Relaxed structures: Nb4InSiC2

One point defect at a time was put into Nb4InSiC2: In vacancy; Si-on-In antisite; Nb interstitial. The perfect cell has 32 atoms. Its lattice was held, and the atoms relaxed.

Nb4InSiC2 (P-6m2), relaxed in PBEsol:
{"group": "P-6m2", "cell": {"a": 3.171, "c": 13.381}, "sites": [["C", "2h", "1/3", "2/3", 0.2655], ["In", "1a", 0, 0, 0], ["Nb", "2g", 0, 0, 0.3562], ["Nb", "2i", "2/3", "1/3", 0.1784], ["Si", "1f", "2/3", "1/3", 0.5]]}

A neutral In vacancy in Nb4InSiC2 (P-6m2), 32-atom cell, relaxed in r2SCAN:
{"group": "P-6m2", "cell": {"a": 6.411, "c": 13.382}, "sites": [["C", "2h", "1/3", "2/3", 0.261], ["C", "6n", 0.3357, 0.1678, 0.2661], ["In", "3j", 0.0006, 0.5003, 0], ["Nb", "2g", 0, 0, 0.3575], ["Nb", "2i", "2/3", "1/3", 0.1787], ["Nb", "6n", 0, 0.5, 0.3566], ["Nb", "6n", 0.1636, 0.3272, 0.1797], ["Si", "1f", "2/3", "1/3", 0.5], ["Si", "3k", 0.1667, 0.3334, 0.5]]}

A neutral In vacancy in Nb4InSiC2 (P-6m2), 32-atom cell, relaxed in PBEsol:
{"group": "P-6m2", "cell": {"a": 6.342, "c": 13.381}, "sites": [["C", "2h", "1/3", "2/3", 0.2609], ["C", "6n", 0.3351, 0.1676, 0.2648], ["In", "3j", 0.5001, 0.0002, 0], ["Nb", "2g", 0, 0, 0.3551], ["Nb", "2i", "2/3", "1/3", 0.1779], ["Nb", "6n", 0, 0.5, 0.3552], ["Nb", "6n", 0.1647, 0.3294, 0.1785], ["Si", "1f", "2/3", "1/3", 0.5], ["Si", "3k", 0.1661, 0.3322, 0.5]]}

A neutral Si-on-In antisite in Nb4InSiC2 (P-6m2), 32-atom cell, relaxed in r2SCAN:
{"group": "P-6m2", "cell": {"a": 6.411, "c": 13.382}, "sites": [["C", "2g", 0, 0, 0.2614], ["C", "6n", 0.501, 0.0019, 0.2638], ["In", "3j", 0.1695, 0.3391, 0], ["Nb", "2h", "1/3", "2/3", 0.1781], ["Nb", "2i", "2/3", "1/3", 0.3559], ["Nb", "6n", 0.1662, 0.3324, 0.3546], ["Nb", "6n", 0.3388, 0.1694, 0.1736], ["Si", "1d", "1/3", "2/3", 0.5], ["Si", "1e", "2/3", "1/3", 0], ["Si", "3k", 0.3307, 0.1654, 0.5]]}

A neutral Si-on-In antisite in Nb4InSiC2 (P-6m2), 32-atom cell, relaxed in PBEsol:
{"group": "P-6m2", "cell": {"a": 6.342, "c": 13.381}, "sites": [["C", "2h", "1/3", "2/3", 0.2606], ["C", "6n", 0.3317, 0.1659, 0.2629], ["In", "3j", 0.5026, 0.0051, 0], ["Nb", "2g", 0, 0, 0.3543], ["Nb", "2i", "2/3", "1/3", 0.1771], ["Nb", "6n", 0.0009, 0.5004, 0.3532], ["Nb", "6n", 0.1641, 0.3282, 0.1729], ["Si", "1a", 0, 0, 0], ["Si", "1f", "2/3", "1/3", 0.5], ["Si", "3k", 0.1677, 0.3355, 0.5]]}

A neutral Nb interstitial in Nb4InSiC2 (P-6m2), 32-atom cell, relaxed in r2SCAN:
33
Lattice="6.4109 0 0 -3.2055 5.552 0 0 0 13.3824" pbc="T T T"
In 3.108 0.034 0
In 6.314 0.009 0
In 1.494 2.811 0
In 4.722 2.811 0
Nb -0.097 1.852 2.298
Nb 3.108 1.864 2.295
Nb -1.696 4.673 2.313
Nb 1.502 4.673 2.313
C -0.097 3.708 3.424
C 3.108 3.781 3.425
C 1.523 0.933 3.453
C 4.694 0.934 3.452
Nb 1.526 2.812 4.546
Nb 4.691 2.812 4.546
Nb 6.314 0.076 4.759
Nb -0.097 5.522 4.763
Si 1.817 1.188 6.691
Si 4.4 1.187 6.691
Nb -0.097 2.782 6.691
Si -1.966 4.441 6.691
Si 1.772 4.44 6.691
Nb 6.314 0.076 8.623
Nb -0.097 5.522 8.62
Nb 1.526 2.812 8.837
Nb 4.691 2.812 8.837
C 1.523 0.933 9.93
C 4.694 0.934 9.93
C -0.097 3.708 9.959
C 3.108 3.781 9.957
Nb -0.097 1.852 11.084
Nb 3.108 1.864 11.087
Nb -1.696 4.673 11.07
Nb 1.502 4.673 11.069

A neutral Nb interstitial in Nb4InSiC2 (P-6m2), 32-atom cell, relaxed in PBEsol:
33
Lattice="6.3416 0 0 -3.1708 5.492 0 0 0 13.3805" pbc="T T T"
In 3.075 0.034 0
In 6.246 0.011 0
In 1.479 2.778 0
In 4.67 2.778 0
Nb -0.096 1.834 2.294
Nb 3.075 1.847 2.291
Nb -1.677 4.622 2.301
Nb 1.485 4.622 2.301
C -0.096 3.669 3.42
C 3.075 3.737 3.421
C 1.507 0.923 3.453
C 4.643 0.923 3.453
Nb 1.509 2.783 4.544
Nb 4.641 2.783 4.544
Nb 6.246 0.072 4.729
Nb -0.096 5.463 4.735
Si 1.811 1.181 6.69
Si 4.336 1.182 6.69
Nb -0.096 2.753 6.69
Si -1.967 4.384 6.69
Si 1.774 4.385 6.69
Nb -0.096 5.463 8.646
Nb 6.246 0.072 8.652
Nb 1.509 2.783 8.836
Nb 4.641 2.783 8.836
C 1.507 0.923 9.927
C 4.643 0.923 9.927
C -0.096 3.669 9.961
C 3.075 3.737 9.96
Nb -0.096 1.834 11.087
Nb 3.075 1.847 11.089
Nb -1.677 4.622 11.079
Nb 1.485 4.622 11.079
